Relaxed structures: LaI2

Biaxial strain was applied to a sheet of LaI2 in its plane. Positive strain is tensile. Only the atoms relaxed in the strained cells.

A sheet of LaI2, relaxed in PBE+D3 (VASP):
3
Lattice="3.9235 0 0 0 3.9235 0 0 0 16.7622" pbc="T T F"
I 1.962 1.962 6.476
La 0 0 8.381
I 1.962 1.962 10.286

A sheet of LaI2, relaxed in PW91 (SIESTA):
3
Lattice="3.9772 0 0 0 3.9772 0 0 0 16.7622" pbc="T T F"
I 1.989 1.989 6.452
La 0 0 8.381
I 1.989 1.989 10.31

A sheet of LaI2, +0.8% biaxial strain in its plane, relaxed in PBEsol (Quantum ESPRESSO):
3
Lattice="3.9091 0 0 0 3.9091 0 0 0 16.7622" pbc="T T F"
I 1.955 1.955 6.522
La 0 0 8.381
I 1.955 1.955 10.24

A sheet of LaI2, +0.8% biaxial strain in its plane, relaxed in PBE+D3 (VASP):
3
Lattice="3.955 0 0 0 3.955 0 0 0 16.7622" pbc="T T F"
I 1.978 1.978 6.485
La 0 0 8.381
I 1.978 1.978 10.277

A sheet of LaI2, +0.8% biaxial strain in its plane, relaxed in r2SCAN (GPAW):
3
Lattice="3.9921 0 0 0 3.9921 0 0 0 16.7622" pbc="T T F"
I 1.996 1.996 6.482
La 0 0 8.381
I 1.996 1.996 10.28

A sheet of LaI2, +0.8% biaxial strain in its plane, relaxed in PW91 (SIESTA):
3
Lattice="4.0091 0 0 0 4.0091 0 0 0 16.7622" pbc="T T F"
I 2.005 2.005 6.461
La 0 0 8.381
I 2.005 2.005 10.301

A sheet of LaI2, +1.6% biaxial strain in its plane, relaxed in PBEsol (Quantum ESPRESSO):
3
Lattice="3.9401 0 0 0 3.9401 0 0 0 16.7622" pbc="T T F"
I 1.97 1.97 6.531
La 0 0 8.381
I 1.97 1.97 10.231

A sheet of LaI2, +1.6% biaxial strain in its plane, relaxed in PBE+D3 (VASP):
3
Lattice="3.9864 0 0 0 3.9864 0 0 0 16.7622" pbc="T T F"
I 1.993 1.993 6.494
La 0 0 8.381
I 1.993 1.993 10.268

A sheet of LaI2, +1.6% biaxial strain in its plane, relaxed in r2SCAN (GPAW):
3
Lattice="4.0237 0 0 0 4.0237 0 0 0 16.7622" pbc="T T F"
I 2.012 2.012 6.489
La 0 0 8.381
I 2.012 2.012 10.273

A sheet of LaI2, +1.6% biaxial strain in its plane, relaxed in PW91 (SIESTA):
3
Lattice="4.0409 0 0 0 4.0409 0 0 0 16.7622" pbc="T T F"
I 2.02 2.02 6.47
La 0 0 8.381
I 2.02 2.02 10.292

A sheet of LaI2, +3.2% biaxial strain in its plane, relaxed in PBEsol (Quantum ESPRESSO):
3
Lattice="4.0021 0 0 0 4.0021 0 0 0 16.7622" pbc="T T F"
I 2.001 2.001 6.548
La 0 0 8.381
I 2.001 2.001 10.214

A sheet of LaI2, +3.2% biaxial strain in its plane, relaxed in PBE+D3 (VASP):
3
Lattice="4.0492 0 0 0 4.0492 0 0 0 16.7622" pbc="T T F"
I 2.025 2.025 6.509
La 0 0 8.381
I 2.025 2.025 10.253

A sheet of LaI2, +3.2% biaxial strain in its plane, relaxed in r2SCAN (GPAW):
3
Lattice="4.0871 0 0 0 4.0871 0 0 0 16.7622" pbc="T T F"
I 2.044 2.044 6.505
La 0 0 8.381
I 2.044 2.044 10.257

A sheet of LaI2, +3.2% biaxial strain in its plane, relaxed in PW91 (SIESTA):
3
Lattice="4.1045 0 0 0 4.1045 0 0 0 16.7622" pbc="T T F"
I 2.052 2.052 6.486
La 0 0 8.381
I 2.052 2.052 10.276
